Monoclinic C2H6N4Se2 from first principles

C2H6N4Se2 was derived from C2H6N4O2 (P21/c) by replacing O by Se.

How was it computed?
VASP relaxed the cell in HSE06+D3, with PBE PAW potentials (H, C, N, Se), a 520 eV cutoff, Gaussian smearing of 0.02 eV, 25% exact exchange screened at 0.2 1/Å, and energies, forces and stresses corrected to twice the k-points along each axis by r2SCAN's change. A copy was also relaxed with r2SCAN+D3(BJ) (our DFT code).

Computing times, on virtual CPUs of a shared AMD EPYC server
Method | k-points | One run
HSE06+D3 (VASP) | 3×5×2 | not given
r2SCAN+D3(BJ) (our DFT code) | 4×6×2 | 71 s on 1 CPU
OFR2 (VASP) | 4×6×2 | not given
r2SCAN+rVV10 (our DFT code) | 4×6×2 | 51 s on 1 CPU
RS-DDH (VASP) | 2×3×1 | not given
One run is the wall time to compute the 28-atom cell from scratch, at fixed geometry with those k-points, plus any analysis of its bands, orbitals and charges, which differs between methods. One run of RS-DDH (VASP) leaves out the run for its permittivity. Semilocal runs correct the energies, forces and stresses of HSE06+D3 (VASP) for a coarse k-mesh, and a single run's time leaves them out.

The cell's proportions changed by 36% as it relaxed. The formation energy's elemental references include diamond-cubic C. HSE06+D3 (VASP): In tests on layered crystals, this functional mostly had a layer's own lattice within 1%, but put the layers 2 to 3% too far apart. The HSE06+D3 k-mesh is coarse, which can put its gap about 0.05 eV off.

Where are the atoms?
The crystal is monoclinic, P21/c (No. 14), with a = 6.307 Å, b = 4.755 Å, c = 12.021 Å, β = 116.9°. Its sites are H 4e (0.294, 0.399, 0.1762), 4e (0.357, 0.044, 0.3303), 4e (0.509, 0.308, 0.4236); C 4e (0.107, 0.579, 0.0063); N 4e (0.494, 0.182, 0.3515), 4e (0.298, 0.536, 0.1112); Se 4e (0.104, 0.683, 0.3848).

What does the calculation predict?
Property | Method and value
Band gap (eV) | HSE06+D3 gives 2.19, r2SCAN+D3(BJ) gives 1.52
Formation energy (eV/atom) | r2SCAN+D3(BJ) gives 0.039
Volume per atom (Å³) | HSE06+D3 gives 11.49, r2SCAN+D3(BJ) gives 11.28
Harmonic-mean hole mass (m_e) | r2SCAN+D3(BJ) gives 1.41

In HSE06+D3 the gap is direct; the valence edge is mainly Se p and N p; the conduction edge is mainly N p and C p. The hybrid RS-DDH in the program VASP disagrees on the band gap, giving 2.96 eV. The machine-learned potential MACE-MPA-0+D3(BJ) has no result, as it relaxes the crystal to another structure.

What is known of its stability?
At 0 K, rVV10 in our DFT code finds no imaginary vibration at the zone centre. In r2SCAN+D3(BJ) it is unstable against its elements.